Relaxed structures: MgInAlO4

One point defect at a time was put into MgInAlO4: O vacancy (next to 3 In and 1 Mg); In-on-Al antisite; Al-on-In antisite. The perfect cell has 28 atoms. Its lattice was held, and the atoms relaxed.

A neutral O vacancy (next to 3 In and 1 Mg) in MgInAlO4 (R3m), 28-atom cell, relaxed in PBEsol (VASP):
{"group": "R3m", "cell": {"a": 6.57, "c": 25.172}, "sites": [["Al", "3a", 0, 0, 0.7867], ["Al", "9b", 0.167, 0.334, 0.1217], ["In", "3a", 0, 0, 0.0039], ["In", "9b", 0.0074, 0.5037, 0.0021], ["Mg", "3a", 0, 0, 0.213], ["Mg", "9b", 0.1676, 0.3353, 0.5485], ["O", "3a", 0, 0, 0.1247], ["O", "3a", 0, 0, 0.7128], ["O", "3a", 0, 0, 0.8612], ["O", "9b", 0.0001, 0.5001, 0.863], ["O", "9b", 0.0013, 0.5006, 0.1234], ["O", "9b", 0.0036, 0.5018, 0.7151], ["O", "9b", 0.1679, 0.3358, 0.6273]]}

A neutral In-on-Al antisite in MgInAlO4 (R3m), 28-atom cell, relaxed in PBEsol (VASP):
{"group": "R3m", "cell": {"a": 6.57, "c": 25.172}, "sites": [["Al", "9b", 0.1668, 0.3335, 0.6213], ["In", "3a", 0, 0, 0.2878], ["In", "3a", 0, 0, 0.5024], ["In", "9b", 0.0036, 0.5018, 0.5018], ["Mg", "3a", 0, 0, 0.7151], ["Mg", "9b", 0.006, 0.503, 0.7164], ["O", "3a", 0, 0, 0.2073], ["O", "3a", 0, 0, 0.3702], ["O", "3a", 0, 0, 0.6228], ["O", "3a", 0, 0, 0.7934], ["O", "9b", 0.0003, 0.5001, 0.7941], ["O", "9b", 0.0026, 0.5013, 0.2135], ["O", "9b", 0.0038, 0.5019, 0.3628], ["O", "9b", 0.0304, 0.5152, 0.6237]]}

A neutral Al-on-In antisite in MgInAlO4 (R3m), 28-atom cell, relaxed in PBEsol (VASP):
{"group": "R3m", "cell": {"a": 6.57, "c": 25.172}, "sites": [["Al", "3a", 0, 0, 0.004], ["Al", "3a", 0, 0, 0.7865], ["Al", "9b", 0.0024, 0.5012, 0.7871], ["In", "9b", 0.0011, 0.5005, 0.0041], ["Mg", "3a", 0, 0, 0.2145], ["Mg", "9b", 0.1685, 0.337, 0.5507], ["O", "3a", 0, 0, 0.1262], ["O", "3a", 0, 0, 0.2951], ["O", "3a", 0, 0, 0.7123], ["O", "3a", 0, 0, 0.8598], ["O", "9b", 0.0026, 0.5013, 0.1199], ["O", "9b", 0.0298, 0.5149, 0.7125], ["O", "9b", 0.1691, 0.3382, 0.1958], ["O", "9b", 0.1817, 0.3633, 0.6303]]}
